Relaxed structures from a DFT study of interstitial Ru in Cu2O (Pn-3m)

They can include metastable forms and reference structures, such as a clean host or a free molecule. Learned potentials proposed many of the starting structures, and made any amorphous part.

A periodic cell (Cu36O18Ru, charge +1, atomic moments summing to 3 μB), relaxed in r2SCAN:
55
Lattice="0 -4.2466 -8.4931 -8.4931 0 4.2466 -4.2466 8.4931 0" pbc="T T T"
O -3.384 1.241 -7.287
Cu -4.183 -2.084 -6.484
Cu -6.426 4.262 -6.327
Cu -4.431 2.263 -6.196
Cu -2.344 0.193 -6.018
O -1.192 -1.156 -5.427
O -5.27 -1.073 -5.38
O -9.52 3.072 -5.211
O -5.49 3.265 -5.098
Cu -8.392 -0.21 -4.426
Cu -6.291 -2.172 -4.313
Cu -2.161 -2.177 -4.267
Cu -2.168 2.07 -4.254
Cu -4.295 -0.013 -4.22
Cu -8.486 4.205 -4.215
Cu -6.513 2.073 -4.142
Cu -10.755 2.328 -4.072
Cu -4.259 4.225 -4.131
O -7.405 -3.188 -3.252
O -7.58 0.91 -3.201
O -3.189 0.999 -3.152
O -7.426 5.268 -3.168
Cu -8.638 -2.153 -2.337
Cu -6.426 -0.096 -2.183
Cu -2.083 -0.116 -2.169
Cu -8.604 2.013 -2.145
Cu -6.387 4.187 -2.118
Cu -10.646 4.257 -2.123
Cu -4.173 6.223 -2.091
Cu -8.511 6.321 -2.146
Cu -4.111 2.11 -2.005
O -5.34 -1.119 -1.11
O -9.613 3.133 -1.089
O -5.291 3.175 -1.062
O -5.274 7.304 -1.089
Ru -1.893 1.844 -0.281
Cu -8.469 -0.243 -0.174
Cu -4.231 -0.083 -0.06
Cu -6.28 1.955 -0.134
Cu -8.513 4.2 -0.074
Cu -10.586 6.265 -0.031
Cu -6.438 6.355 -0.02
Cu -2.415 4.128 0.138
Cu -4.725 4.482 0.159
O -7.198 0.666 0.784
O -3.169 1.006 0.98
O -7.484 5.259 1.029
O -11.558 5.197 1.109
Cu -8.208 1.752 1.825
Cu -10.398 4.023 1.938
Cu -6.237 -0.226 2.058
Cu -6.394 4.232 2.106
Cu -8.514 6.264 2.161
O -9.165 2.92 2.791
Cu -12.711 8.439 4.189

A periodic cell (Cu36O18Ru, net moment 2 μB), relaxed in HSE06:
55
Lattice="0 -4.2466 -8.4931 -8.4931 0 4.2466 -4.2466 8.4931 0" pbc="T T T"
Cu -2.412 -0.294 -8.043
O -3.371 1.203 -7.254
Cu -4.154 -2.134 -6.569
Cu -6.403 4.256 -6.407
Cu -4.427 2.241 -6.193
Cu -2.296 0.273 -5.788
O -5.286 -1.179 -5.453
O -1.115 -1.151 -5.369
O -9.574 3.011 -5.262
O -5.496 3.278 -5.144
Cu -8.415 -0.205 -4.381
Cu -6.311 -2.244 -4.348
Cu -2.171 -2.178 -4.306
Cu -4.376 -0.068 -4.293
Cu -8.547 4.167 -4.283
Cu -6.52 2.098 -4.168
Cu -2.249 2.148 -4.175
Cu -10.77 2.207 -4.128
Cu -4.293 4.252 -4.146
O -7.52 5.291 -3.267
O -7.367 -3.267 -3.241
O -7.594 0.967 -3.201
O -3.326 0.995 -3.224
Cu -8.596 -2.177 -2.323
Cu -4.333 -2.168 -2.196
Cu -6.466 -0.09 -2.209
Cu -2.186 -0.09 -2.242
Cu -6.476 4.257 -2.181
Cu -8.611 2.035 -2.095
Cu -4.185 2.177 -2.064
Cu -10.621 4.209 -2.093
Cu -4.239 6.301 -2.125
O -5.396 -1.133 -1.136
O -5.357 3.295 -1.125
O -5.338 7.388 -1.147
O -9.611 3.127 -1.001
Ru -1.849 1.833 -0.362
Cu -4.253 -0.071 -0.156
Cu -6.273 2.048 -0.17
Cu -8.411 -0.215 -0.13
Cu -6.44 6.398 -0.056
Cu -8.5 4.21 -0.016
Cu -10.619 6.265 -0.019
Cu -4.652 4.547 0.071
O -7.153 0.756 0.783
O -3.137 0.97 0.874
O -7.424 5.282 1.028
O -11.621 5.23 1.128
Cu -8.202 1.811 1.819
Cu -6.236 -0.211 2.029
Cu -10.548 4.056 2.092
Cu -6.376 4.182 2.067
Cu -8.508 6.245 2.14
O -9.182 2.971 2.783
Cu -12.709 8.417 4.177

A periodic cell (Cu36O18Ru, charge -1, net moment 1 μB), relaxed in DD-RSH-CAM:
55
Lattice="0 -4.2466 -8.4931 -8.4931 0 4.2466 -4.2466 8.4931 0" pbc="T T T"
O -3.22 1.195 -7.486
Cu -4.203 -1.995 -6.481
Cu -4.47 2.208 -6.494
Cu -2.217 0.006 -6.426
Cu -6.37 4.353 -6.342
O -5.228 -0.8 -5.569
O -1.123 -0.934 -5.261
O -9.337 3.175 -5.311
O -5.301 3.332 -5.302
Cu -3.472 3.944 -4.565
Cu -6.373 -1.788 -4.523
Cu -8.525 0.058 -4.413
Cu -10.572 2.134 -4.415
Cu -2.139 -2.091 -4.269
Cu -4.248 0.068 -4.268
Cu -6.3 2.175 -4.343
Cu -1.942 1.755 -3.704
O -7.654 -2.653 -3.553
O -7.235 0.924 -3.408
Cu -8.8 3.888 -3.437
O -7.444 5.346 -3.245
O -3.33 0.867 -2.879
Cu -10.743 4.945 -2.306
Cu -8.611 -1.834 -2.24
Cu -6.25 -0.076 -2.226
Cu -6.408 4.287 -2.174
Cu -4.235 -2.11 -2.147
Cu -4.312 6.39 -2.05
Cu -8.043 1.775 -1.979
Cu -4.347 2.101 -2.003
Cu -2.189 -0.154 -1.871
Ru -10.463 2.565 -1.851
O -5.291 -1.077 -1.029
O -5.416 3.226 -1.044
O -5.298 7.335 -0.838
O -9.046 2.418 -0.533
Cu -9.097 4.431 -0.467
Cu -2.159 2.221 -0.053
Cu -4.291 4.332 -0.061
Cu -6.535 6.263 0.008
Cu -10.718 6.431 -0.018
Cu -8.421 -0.05 0.141
Cu -4.252 0.005 0.055
Cu -6.357 2.098 0.087
O -7.746 5.154 0.82
O -3.156 1.124 1.036
O -11.84 5.418 1.014
O -7.317 1.008 1.231
Cu -6.507 4.303 1.887
Cu -8.537 6.302 2.001
Cu -10.754 4.371 2.067
Cu -6.176 -0.014 2.203
Cu -8.456 2.149 2.162
O -9.663 3.264 3.05
Cu -8.536 0.152 4.228

A periodic cell (Cu36O18Ru, charge +1, atomic moments summing to 3 μB), relaxed in r2SCAN:
55
Lattice="0 -4.2466 -8.4931 -8.4931 0 4.2466 -4.2466 8.4931 0" pbc="T T T"
O -3.4 1.241 -7.291
Cu -4.205 -2.075 -6.464
Cu -6.427 4.308 -6.313
Cu -4.422 2.287 -6.198
Cu -2.352 0.194 -6.048
O -1.223 -1.151 -5.435
O -5.278 -1.059 -5.353
O -9.531 3.059 -5.21
O -5.481 3.299 -5.096
Cu -8.405 -0.218 -4.426
Cu -6.292 -2.178 -4.297
Cu -2.171 -2.179 -4.262
Cu -2.151 2.071 -4.265
Cu -4.279 0.001 -4.218
Cu -8.483 4.191 -4.228
Cu -6.494 2.088 -4.145
Cu -10.761 2.316 -4.072
Cu -4.252 4.24 -4.105
O -7.42 -3.189 -3.245
O -7.566 0.907 -3.221
O -3.172 1.013 -3.15
O -7.435 5.256 -3.171
Cu -8.662 -2.149 -2.343
Cu -6.423 -0.097 -2.186
Cu -2.08 -0.11 -2.161
Cu -8.579 2.01 -2.148
Cu -6.383 4.187 -2.12
Cu -10.648 4.257 -2.125
Cu -4.181 6.213 -2.081
Cu -8.522 6.305 -2.141
Cu -4.09 2.12 -1.991
O -5.337 -1.114 -1.105
O -9.601 3.13 -1.108
O -5.288 3.182 -1.053
O -5.283 7.297 -1.085
Ru -1.899 1.851 -0.276
Cu -8.474 -0.253 -0.203
Cu -4.238 -0.068 -0.053
Cu -6.279 1.948 -0.143
Cu -8.518 4.202 -0.078
Cu -10.581 6.266 -0.024
Cu -6.459 6.344 -0.032
Cu -2.431 4.119 0.106
Cu -4.732 4.486 0.167
O -7.183 0.63 0.751
O -3.182 1.035 0.984
O -7.49 5.252 1.034
O -11.536 5.195 1.133
Cu -8.189 1.701 1.816
Cu -10.37 4.005 1.941
Cu -6.23 -0.232 2.052
Cu -6.387 4.25 2.125
Cu -8.519 6.258 2.164
O -9.143 2.879 2.79
Cu -12.728 8.447 4.186

A periodic cell (Cu36O18Ru, charge +1, net moment 3 μB), relaxed in DD-RSH-CAM:
55
Lattice="0 -4.2466 -8.4931 -8.4931 0 4.2466 -4.2466 8.4931 0" pbc="T T T"
O -3.131 1.087 -7.525
Ru -1.938 -0.163 -6.654
Cu -4.04 -1.964 -6.423
Cu -4.165 2.098 -6.368
Cu -6.315 4.208 -6.439
O -0.758 -1.34 -5.569
O -5.22 -0.98 -5.423
O -9.487 3.223 -5.385
O -5.262 3.166 -5.339
Cu -1.962 -2.249 -4.466
Cu -6.245 -2.145 -4.454
Cu -8.44 -0.022 -4.36
Cu -8.417 4.294 -4.353
Cu -2.234 0.271 -4.337
Cu -10.534 2.125 -4.348
Cu -6.385 2.162 -4.276
Cu -4.247 4.278 -4.282
Cu -4.583 0.187 -4.093
O -7.192 -3.372 -3.481
O -7.402 5.426 -3.328
O -7.432 1.058 -3.235
O -3.322 1.211 -3.005
Cu -8.227 -2.353 -2.411
Cu -10.481 4.17 -2.251
Cu -4.213 -2.049 -2.224
Cu -6.357 0.003 -2.167
Cu -6.439 4.347 -2.194
Cu -4.277 6.388 -2.208
Cu -8.588 1.963 -2.129
Cu -4.397 2.274 -2.016
Cu -2.265 0.115 -1.911
O -5.273 -1.043 -1.112
O -9.523 3.147 -1.087
O -5.361 7.4 -1.136
O -5.484 3.316 -1.012
Cu -8.3 -0.195 -0.195
Cu -2.065 2.113 -0.079
Cu -8.492 4.253 -0.06
Cu -10.562 6.361 -0.057
Cu -4.245 0.021 -0.003
Cu -6.451 2.12 -0.015
Cu -4.282 4.302 -0.034
Cu -6.389 6.366 -0.038
Cu -10.786 2.588 0.218
O -7.473 0.959 0.972
O -3.133 1.07 1.031
O -11.664 5.341 1.017
O -7.444 5.305 1.011
Cu -6.323 -0.022 2.015
Cu -8.516 2.062 2
Cu -10.593 4.308 2.1
Cu -6.369 4.271 2.067
Cu -8.463 6.381 2.067
O -9.513 3.171 3.059
Cu -12.676 8.393 4.088
